Orthorhombic GaAl6SbAs6 from first principles

This crystal was built from GaAl6PAs6 (Imm2; itself made from AlAs by substitution) by replacing P by Sb.

How was it computed?
PBE: plane-wave DFT (VASP), gave the structure
PET-OMAD-S+D3(BJ): machine-learned potential, relaxed for itself
LAK: meta-GGA DFT (VASP), at the PBE geometry

Computing times, on virtual CPUs of a shared server
Method | k-points | One run
PBE (VASP) | 6×6×6 | 4.1 min on 2 CPUs
LAK (VASP) | 6×6×6 | 16 min on 6 CPUs
PET-OMAD-S+D3(BJ) | n/a | under 1 s on 1 CPU
One run is the wall time to compute the 14-atom cell from scratch, at fixed geometry with those k-points, plus any analysis of its bands, orbitals and charges, which differs between methods.

What does the calculation predict?
Property | Method and value
Band gap (eV) | PBE gives 0.96, LAK gives 1.67
Formation energy (eV/atom) | PBE gives −0.405, PET-OMAD-S+D3(BJ) gives −0.285
Volume per atom (Å³) | PBE gives 24.48, PET-OMAD-S+D3(BJ) gives 23.00
Bulk modulus (GPa) | PET-OMAD-S+D3(BJ) gives 69
Harmonic-mean electron mass (m_e) | PBE gives 0.107

In PBE the gap is direct; the valence edge is mainly Sb p and As p.

What is known of its stability?
At 0 K, PET-OMAD-S+D3(BJ) finds no imaginary vibration in a supercell of 56 atoms.

Where are the atoms?
The crystal is orthorhombic (Imm2). Its primitive cell in extended XYZ format, in Å:
14
Lattice="-4.1103 0 0 0 4.1103 0 2.0552 -2.0552 -20.2856" pbc="T T T"
Al 0 0 -0.198
Al -2.055 2.055 -3.03
Al -2.055 2.055 -8.7
Al 0 0 -11.526
Al -2.055 2.055 -14.352
Al 0 0 -17.185
Sb 0 2.055 -18.834
Ga 0 0 -5.865
As 0 2.055 -1.616
As -2.055 0 -4.436
As 0 2.055 -7.294
As -2.055 0 -10.113
As 0 2.055 -12.94
As -2.055 0 -15.767

Ga has 4 As at 2.50 Å.